Relaxed structures: LaCo2

Films of LaCo2 with (11-20) faces were cut to different thicknesses. Each has the bulk's composition, and bare surfaces. The in-plane lattice was held at the bulk's, and all atoms relaxed.

LaCo2 (P6/mmm), spin-polarized, relaxed in PBEsol:
{"group": "P6/mmm", "cell": {"a": 3.878, "c": 4.203}, "sites": [["Co", "2d", "1/3", "2/3", 0.5], ["La", "1a", 0, 0, 0]]}

LaCo2 (P6/mmm), spin-polarized, relaxed in r2SCAN (doubtful):
{"group": "P6/mmm", "cell": {"a": 3.952, "c": 4.376}, "sites": [["Co", "2d", "1/3", "2/3", 0.5], ["La", "1a", 0, 0, 0]]}

The (11-20) surface of LaCo2 (P6/mmm), 3.9 Å film, spin-polarized, relaxed in PBEsol:
6
Lattice="4.2032 0 0 0 6.7177 0 0 0 14.9399" pbc="T T F"
Co 2.102 1.112 6.584
La 0 3.359 6.627
Co 2.102 5.605 6.584
La 0 0 8.313
Co 2.102 2.246 8.356
Co 2.102 4.471 8.356

The (11-20) surface of LaCo2 (P6/mmm), 3.9 Å film, spin-polarized, relaxed in r2SCAN:
6
Lattice="4.3761 0 0 0 6.8443 0 0 0 14.9399" pbc="T T F"
Co 2.188 1.116 6.564
Co 2.188 5.728 6.564
La 0 3.422 6.668
La 0 0 8.272
Co 2.188 2.306 8.376
Co 2.188 4.538 8.376

The (11-20) surface of LaCo2 (P6/mmm), 5.8 Å film, spin-polarized, relaxed in PBEsol:
9
Lattice="4.2032 0 0 0 6.7177 0 0 0 16.8797" pbc="T T F"
La 0 3.359 6.432
Co 2.102 1.152 6.599
Co 2.102 5.565 6.599
La 0 0 8.44
Co 2.102 2.263 8.44
Co 2.102 4.455 8.44
Co 2.102 1.152 10.281
Co 2.102 5.565 10.281
La 0 3.359 10.448

The (11-20) surface of LaCo2 (P6/mmm), 5.8 Å film, spin-polarized, relaxed in r2SCAN:
9
Lattice="4.3761 0 0 0 6.8443 0 0 0 16.8797" pbc="T T F"
La 0 3.422 6.49
Co 2.188 1.146 6.564
Co 2.188 5.698 6.564
La 0 0 8.44
Co 2.188 2.296 8.44
Co 2.188 4.549 8.44
Co 2.188 1.146 10.315
Co 2.188 5.698 10.315
La 0 3.422 10.389

The (11-20) surface of LaCo2 (P6/mmm), 7.8 Å film, spin-polarized, relaxed in PBEsol:
12
Lattice="4.2032 0 0 0 6.7177 0 0 0 18.8196" pbc="T T F"
La 0 3.359 6.468
Co 2.102 1.147 6.62
Co 2.102 5.57 6.62
La 0 0 8.288
Co 2.102 2.263 8.465
Co 2.102 4.455 8.465
Co 2.102 1.096 10.355
Co 2.102 5.621 10.355
La 0 3.359 10.532
Co 2.102 2.211 12.2
Co 2.102 4.506 12.2
La 0 0 12.351

The (11-20) surface of LaCo2 (P6/mmm), 7.8 Å film, spin-polarized, relaxed in r2SCAN (doubtful):
12
Lattice="4.3761 0 0 0 6.8443 0 0 0 18.8196" pbc="T T F"
La 0 3.422 6.502
Co 2.188 1.155 6.576
Co 2.188 5.69 6.576
La 0 0 8.306
Co 2.188 2.297 8.44
Co 2.188 4.548 8.44
Co 2.188 1.125 10.38
Co 2.188 5.719 10.38
La 0 3.422 10.514
Co 2.188 2.267 12.244
Co 2.188 4.577 12.244
La 0 0 12.317

The (11-20) surface of LaCo2 (P6/mmm), 9.7 Å film, spin-polarized, relaxed in PBEsol:
15
Lattice="4.2032 0 0 0 6.7177 0 0 0 20.7595" pbc="T T F"
La 0 3.359 6.428
Co 2.102 1.152 6.623
Co 2.102 5.566 6.623
La 0 0 8.308
Co 2.102 2.257 8.474
Co 2.102 4.46 8.474
Co 2.102 1.109 10.38
La 0 3.359 10.38
Co 2.102 5.609 10.38
Co 2.102 2.257 12.285
Co 2.102 4.46 12.285
La 0 0 12.452
Co 2.102 1.152 14.136
Co 2.102 5.566 14.136
La 0 3.359 14.331

The (11-20) surface of LaCo2 (P6/mmm), 9.7 Å film, spin-polarized, relaxed in r2SCAN (doubtful):
15
Lattice="4.3761 0 0 0 6.8443 0 0 0 20.7595" pbc="T T F"
La 0 3.422 6.465
Co 2.188 1.152 6.551
Co 2.188 5.692 6.551
La 0 0 8.324
Co 2.188 2.293 8.424
Co 2.188 4.551 8.424
Co 2.188 1.124 10.38
La 0 3.422 10.38
Co 2.188 5.721 10.38
Co 2.188 2.293 12.335
Co 2.188 4.551 12.335
La 0 0 12.436
Co 2.188 1.152 14.209
Co 2.188 5.692 14.209
La 0 3.422 14.295
